Relaxed structures: InGaPAs

In InGaPAs, every Ga atom was replaced by B or Al. Each began in the structure of InGaPAs, and the atoms and the lattice relaxed within its symmetry.

InAlPAs (Pm), relaxed in PBEsol (VASP):
{"group": "Pm", "cell": {"a": 7.067, "b": 4.08, "c": 7.071, "beta": 109.46}, "sites": [["Al", "1a", 0.003, 0, 0.0084], ["Al", "1a", 0.497, 0, 0.4914], ["As", "1a", 0.8643, 0, 0.6374], ["As", "1b", 0.3858, 0.5, 0.615], ["In", "1b", 0.5025, 0.5, 0.0063], ["In", "1b", 0.9973, 0.5, 0.4934], ["P", "1a", 0.3644, 0, 0.1342], ["P", "1b", 0.8856, 0.5, 0.1139]]}

InAlPAs (Pm), held on the lattice of InGaPAs, relaxed in PBEsol (VASP):
{"group": "Pm", "cell": {"a": 7.078, "b": 4.066, "c": 7.083, "beta": 109.87}, "sites": [["Al", "1a", 0.0029, 0, 0.0084], ["Al", "1a", 0.4971, 0, 0.4915], ["As", "1a", 0.8645, 0, 0.6373], ["As", "1b", 0.3859, 0.5, 0.6151], ["In", "1b", 0.5024, 0.5, 0.0063], ["In", "1b", 0.9975, 0.5, 0.4934], ["P", "1a", 0.3643, 0, 0.1341], ["P", "1b", 0.8854, 0.5, 0.1139]]}
